Trigonal InAu2SbBi2 from first principles

The starting structure is that of AuIn2 (Fm-3m), with 1/2 of the In replaced by Bi and 1/4 of the In replaced by Sb in one ordered arrangement.

We optimised the atoms and lattice with plane-wave PBEsol in our DFT code, keeping the symmetry. For comparison we relaxed it with the machine-learned potential PET-OMat-S and r2SCAN (our DFT code).

Computing times, on virtual CPUs of a shared AMD EPYC server
Method | k-points | One run
PBEsol (our DFT code) | 9×9×9 | 80 s on 1 CPU
r2SCAN (our DFT code) | 9×9×9 | 71 s on 1 CPU
mBEEF (VASP) | 9×9×9 | not given
HSE06 (our DFT code) | 9×9×9 | 3 min on 16 CPUs
PET-OMat-S | n/a | under 1 s on 1 CPU
One run is the wall time to compute the 6-atom cell from scratch, at fixed geometry with those k-points, plus any analysis of its bands, orbitals and charges, which differs between methods.

PBEsol: This metal's shear constants change too much with the k-mesh or smearing to give. The density of states is a broadened average over interpolated bands, and can be 20% or more from the value at the Fermi level itself.

The crystal is trigonal (R3m). Its primitive cell in JSON:
{"lattice_angstrom": [[-2.3582, 4.0846, 0.0], [2.3582, 4.0846, 0.0], [-2.3582, -1.3615, -8.216]], "species": ["In", "Sb", "Au", "Au", "Bi", "Bi"], "fractional": [[0.8744, 0.2513, 0.3769], [0.6234, 0.7532, 0.1298], [0.9911, 0.0178, 0.0268], [0.5078, 0.9843, 0.4765], [0.1255, 0.7491, 0.6236], [0.3779, 0.2442, 0.8664]]}

Property | PBEsol | PET-OMat-S | r2SCAN
Formation energy (eV/atom) | −0.058 | −0.056 | −0.021
Volume per atom (Å³) | 26.38 | 27.77 | 27.18
Bulk modulus (GPa) | 73 | n/a | 69
Density of states at E_F (states/eV per atom) | 0.40 | n/a | 0.47
Highest phonon at Γ (cm⁻¹) | 122 | 116 | 128

It has no band gap in PBEsol. It has none in HSE06 either. Local-orbital BLYP in the program SIESTA disagrees on the volume per atom, giving 30.67 Å³.

At 0 K, PET-OMat-S finds almost no stiffness against one strain.